Relaxed structures from a DFT study of InAs (F-43m) with B on 3.12% of the In sites (5.6×10²⁰ cm⁻³); periodic array of neutral dopants, at the undoped r2SCAN+rVV10 lattice

They can include metastable forms, forms that only their symmetry keeps from distorting, and reference structures, such as a clean host or a free molecule. Many lattices were held, and may come from another functional.

A doped cell (32 As, 1 B and 31 In atoms), relaxed in r2SCAN on the undoped crystal's lattice:
64
Lattice="12.1647 0 0 0 12.1647 0 0 0 12.1647" pbc="T T T"
In 9.216 2.944 0.014
In 6.081 6.082 0.002
In 12.163 6.08 0.002
In 2.945 9.215 0.014
In 6.081 12.163 0.002
B 12.162 12.161 0.003
As 1.263 1.262 1.266
As 10.899 10.897 1.268
As 7.6 1.517 1.524
As 4.515 4.514 1.496
As 10.643 4.561 1.523
As 1.519 7.598 1.524
As 7.648 7.647 1.497
As 4.562 10.643 1.523
In 12.153 2.944 2.95
In 9.215 0.007 2.953
In 6.065 3.038 3.042
In 3.039 6.064 3.044
In 9.123 6.094 3.042
In 6.096 9.122 3.042
In 0.009 9.213 2.951
In 2.946 12.153 2.95
As 4.514 1.492 4.518
As 1.493 4.512 4.518
As 10.668 7.647 4.518
As 7.648 10.667 4.519
As 10.643 1.519 4.567
As 7.603 4.558 4.562
As 4.558 7.603 4.563
As 1.519 10.642 4.566
In 6.082 -0.001 6.084
In 3.039 3.038 6.07
In 9.123 3.038 6.1
In -0.001 6.081 6.084
In 6.081 6.081 6.084
In 3.038 9.123 6.101
In 9.123 9.122 6.071
In -0.001 12.163 6.085
As 1.52 1.518 7.604
As 4.558 4.559 7.607
As 7.603 7.602 7.608
As 10.643 10.643 7.604
As 7.648 1.493 7.652
As 10.669 4.515 7.651
As 1.492 7.648 7.652
As 4.514 10.669 7.651
In 6.096 3.039 9.127
In 3.038 6.097 9.127
In 9.122 6.064 9.128
In 6.065 9.123 9.128
In 2.947 0.008 9.22
In 0.009 2.947 9.217
In 12.152 9.216 9.22
In 9.216 12.154 9.219
As 4.562 1.519 10.647
As 1.519 4.562 10.646
As 10.642 7.599 10.647
As 7.6 10.642 10.646
As 7.648 4.512 10.674
As 4.513 7.648 10.673
As 10.9 1.263 10.902
As 1.262 10.9 10.905
In 2.947 2.947 12.157
In 9.215 9.214 12.157
